Relaxed structures: Ti5Co4Pd

In Ti5Co4Pd, one Co atom in 16 (13-fold site) was replaced by Zn or Ru. All runs used one cell of 40 atoms, in which the atoms and the lattice relaxed.

Ti5Co4Pd (P4/mmm), spin-polarized, relaxed in PBEsol:
{"group": "P4/mmm", "cell": {"a": 2.904, "c": 15.65}, "sites": [["Co", "2h", 0.5, 0.5, 0.0952], ["Co", "2h", 0.5, 0.5, 0.2843], ["Pd", "1d", 0.5, 0.5, 0.5], ["Ti", "1a", 0, 0, 0], ["Ti", "2g", 0, 0, 0.1908], ["Ti", "2g", 0, 0, 0.3824]]}

Ti5Co4Pd (P4/mmm), spin-polarized, relaxed in r2SCAN:
{"group": "P4/mmm", "cell": {"a": 2.976, "c": 15.576}, "sites": [["Co", "2h", 0.5, 0.5, 0.0959], ["Co", "2h", 0.5, 0.5, 0.2894], ["Pd", "1d", 0.5, 0.5, 0.5], ["Ti", "1a", 0, 0, 0], ["Ti", "2g", 0, 0, 0.1926], ["Ti", "2g", 0, 0, 0.3856]]}

Zn substituting for Co (13-fold site) in Ti5Co4Pd (P4/mmm), 1 in 16, spin-polarized, relaxed in PBEsol:
{"group": "I4mm", "cell": {"a": 5.849, "c": 31.103}, "sites": [["Co", "2a", 0, 0, 0.104], ["Co", "2a", 0, 0, 0.2026], ["Co", "2a", 0, 0, 0.2968], ["Co", "2a", 0, 0, 0.6113], ["Co", "2a", 0, 0, 0.7024], ["Co", "2a", 0, 0, 0.7968], ["Co", "2a", 0, 0, 0.8889], ["Co", "4b", 0, 0.5, 0.1068], ["Co", "4b", 0, 0.5, 0.202], ["Co", "4b", 0, 0.5, 0.2967], ["Co", "4b", 0, 0.5, 0.392], ["Pd", "2a", 0, 0, 0.0078], ["Pd", "2a", 0, 0, 0.4931], ["Pd", "4b", 0, 0.5, 0.002], ["Ti", "8c", 0.2371, 0.2371, 0.9431], ["Ti", "8c", 0.2419, 0.2419, 0.5587], ["Ti", "8c", 0.2487, 0.2487, 0.1542], ["Ti", "8c", 0.2495, 0.2495, 0.8447], ["Ti", "8c", 0.2499, 0.2499, 0.7494], ["Zn", "2a", 0, 0, 0.3974]]}

Ru substituting for Co (13-fold site) in Ti5Co4Pd (P4/mmm), 1 in 16, spin-polarized, relaxed in PBEsol:
{"group": "I4mm", "cell": {"a": 5.844, "c": 31.094}, "sites": [["Co", "2a", 0, 0, 0.1045], ["Co", "2a", 0, 0, 0.2025], ["Co", "2a", 0, 0, 0.2975], ["Co", "2a", 0, 0, 0.6107], ["Co", "2a", 0, 0, 0.7024], ["Co", "2a", 0, 0, 0.7967], ["Co", "2a", 0, 0, 0.8893], ["Co", "4b", 0, 0.5, 0.1071], ["Co", "4b", 0, 0.5, 0.2022], ["Co", "4b", 0, 0.5, 0.2972], ["Co", "4b", 0, 0.5, 0.3927], ["Pd", "2a", 0, 0, 0.0063], ["Pd", "2a", 0, 0, 0.4952], ["Pd", "4b", 0, 0.5, 0.0006], ["Ru", "2a", 0, 0, 0.3951], ["Ti", "8c", 0.2413, 0.2413, 0.9424], ["Ti", "8c", 0.2434, 0.2434, 0.5587], ["Ti", "8c", 0.2489, 0.2489, 0.845], ["Ti", "8c", 0.2489, 0.2489, 0.1543], ["Ti", "8c", 0.2499, 0.2499, 0.2497]]}

Ru substituting for Co (13-fold site) in Ti5Co4Pd (P4/mmm), 1 in 16, spin-polarized, relaxed in r2SCAN (doubtful):
{"group": "I4mm", "cell": {"a": 5.962, "c": 31.18}, "sites": [["Co", "2a", 0, 0, 0.1041], ["Co", "2a", 0, 0, 0.2019], ["Co", "2a", 0, 0, 0.2978], ["Co", "2a", 0, 0, 0.607], ["Co", "2a", 0, 0, 0.7017], ["Co", "2a", 0, 0, 0.7976], ["Co", "2a", 0, 0, 0.893], ["Co", "4b", 0, 0.5, 0.1054], ["Co", "4b", 0, 0.5, 0.2019], ["Co", "4b", 0, 0.5, 0.2977], ["Co", "4b", 0, 0.5, 0.3948], ["Pd", "2a", 0, 0, 0.0066], ["Pd", "2a", 0, 0, 0.4958], ["Pd", "4b", 0, 0.5, 0.499], ["Ru", "2a", 0, 0, 0.3962], ["Ti", "8c", 0.2436, 0.2436, 0.9432], ["Ti", "8c", 0.2449, 0.2449, 0.5573], ["Ti", "8c", 0.2492, 0.2492, 0.8459], ["Ti", "8c", 0.2493, 0.2493, 0.1537], ["Ti", "8c", 0.25, 0.25, 0.7499]]}
